Relaxed structures: FeAuF6

In FeAuF6, every Au atom was replaced by Sc, As or In. Each began in the structure of FeAuF6, and the atoms and the lattice relaxed within its symmetry.

FeAuF6 (R-3), spin-polarized, relaxed in r2SCANh:
{"group": "R-3", "cell": {"a": 5.161, "c": 14.039}, "sites": [["Au", "3a", 0, 0, 0], ["F", "18f", 0.017, 0.3805, 0.2458], ["Fe", "3b", 0, 0, 0.5]]}

FeScF6 (R-3), spin-polarized, relaxed in PBEsol (doubtful: two programs disagree under PBEsol):
{"group": "R-3", "cell": {"a": 5.473, "c": 13.652}, "sites": [["F", "18f", 0.0069, 0.5601, 0.2484], ["Fe", "3b", 0, 0, 0.5], ["Sc", "3a", 0, 0, 0]]}

FeScF6 (R-3), spin-polarized, relaxed in r2SCAN+rVV10:
{"group": "R-3", "cell": {"a": 5.098, "c": 13.81}, "sites": [["F", "18f", 0.0085, 0.6286, 0.2481], ["Fe", "3b", 0, 0, 0.5], ["Sc", "3a", 0, 0, 0]]}

FeScF6 (R-3), spin-polarized, relaxed in r2SCANh:
{"group": "R-3", "cell": {"a": 5.327, "c": 13.683}, "sites": [["F", "18f", 0.008, 0.4171, 0.2482], ["Fe", "3b", 0, 0, 0.5], ["Sc", "3a", 0, 0, 0]]}

FeAsF6 (R-3), spin-polarized, not the ground state, relaxed in PBEsol (doubtful: two programs disagree under PBEsol):
{"group": "R-3", "cell": {"a": 5.311, "c": 13.78}, "sites": [["As", "3a", 0, 0, 0], ["F", "18f", 0.0092, 0.4026, 0.248], ["Fe", "3b", 0, 0, 0.5]]}

FeAsF6 (R-3), spin-polarized, not the ground state, relaxed in r2SCAN+rVV10:
{"group": "R-3", "cell": {"a": 5.029, "c": 13.95}, "sites": [["As", "3a", 0, 0, 0], ["F", "18f", 0.0104, 0.3642, 0.2477], ["Fe", "3b", 0, 0, 0.5]]}

FeAsF6 (R-3), spin-polarized, not the ground state, relaxed in HSE06:
{"group": "R-3", "cell": {"a": 5.467, "c": 13.775}, "sites": [["As", "3a", 0, 0, 0], ["F", "18f", 0.009, 0.4333, 0.2479], ["Fe", "3b", 0, 0, 0.5]]}

FeAsF6 (R-3), spin-polarized, not the ground state, relaxed in r2SCANh:
{"group": "R-3", "cell": {"a": 5.192, "c": 13.849}, "sites": [["As", "3a", 0, 0, 0], ["F", "18f", 0.0101, 0.388, 0.2477], ["Fe", "3b", 0, 0, 0.5]]}

FeInF6 (R-3), spin-polarized, not the ground state, relaxed in PBEsol (doubtful: two programs disagree under PBEsol):
{"group": "R-3", "cell": {"a": 5.304, "c": 13.917}, "sites": [["F", "18f", 0.0141, 0.3966, 0.2469], ["Fe", "3b", 0, 0, 0.5], ["In", "3a", 0, 0, 0]]}

FeInF6 (R-3), spin-polarized, not the ground state, relaxed in r2SCAN+rVV10:
{"group": "R-3", "cell": {"a": 5.04, "c": 14.058}, "sites": [["F", "18f", 0.0149, 0.6512, 0.2469], ["Fe", "3b", 0, 0, 0.5], ["In", "3a", 0, 0, 0]]}

FeInF6 (R-3), spin-polarized, not the ground state, relaxed in HSE06:
{"group": "R-3", "cell": {"a": 5.46, "c": 13.878}, "sites": [["F", "18f", 0.0129, 0.4258, 0.247], ["Fe", "3b", 0, 0, 0.5], ["In", "3a", 0, 0, 0]]}

FeInF6 (R-3), spin-polarized, not the ground state, relaxed in r2SCANh:
{"group": "R-3", "cell": {"a": 5.212, "c": 13.939}, "sites": [["F", "18f", 0.0139, 0.626, 0.2469], ["Fe", "3b", 0, 0, 0.5], ["In", "3a", 0, 0, 0]]}

FeScF6 (R-3), held on the lattice of FeAuF6, spin-polarized, relaxed in r2SCAN (doubtful: two programs disagree under PBEsol):
{"group": "R-3", "cell": {"a": 5.181, "c": 14.081}, "sites": [["F", "18f", 0.0076, 0.3983, 0.248], ["Fe", "3b", 0, 0, 0.5], ["Sc", "3a", 0, 0, 0]]}

FeScF6 (R-3), held on the lattice of FeAuF6, spin-polarized, relaxed in PBEsol (doubtful: two programs disagree under PBEsol):
{"group": "R-3", "cell": {"a": 5.422, "c": 13.875}, "sites": [["F", "18f", 0.0066, 0.4429, 0.2482], ["Fe", "3b", 0, 0, 0.5], ["Sc", "3a", 0, 0, 0]]}

FeScF6 (R-3), held on the lattice of FeAuF6, spin-polarized, relaxed in r2SCAN+rVV10:
{"group": "R-3", "cell": {"a": 5.012, "c": 14.175}, "sites": [["F", "18f", 0.008, 0.633, 0.2479], ["Fe", "3b", 0, 0, 0.5], ["Sc", "3a", 0, 0, 0]]}

FeScF6 (R-3), held on the lattice of FeAuF6, spin-polarized, relaxed in HSE06:
{"group": "R-3", "cell": {"a": 5.395, "c": 13.91}, "sites": [["F", "18f", 0.0072, 0.4377, 0.2481], ["Fe", "3b", 0, 0, 0.5], ["Sc", "3a", 0, 0, 0]]}

FeScF6 (R-3), held on the lattice of FeAuF6, spin-polarized, relaxed in r2SCANh:
{"group": "R-3", "cell": {"a": 5.167, "c": 14.03}, "sites": [["F", "18f", 0.0079, 0.6096, 0.2479], ["Fe", "3b", 0, 0, 0.5], ["Sc", "3a", 0, 0, 0]]}
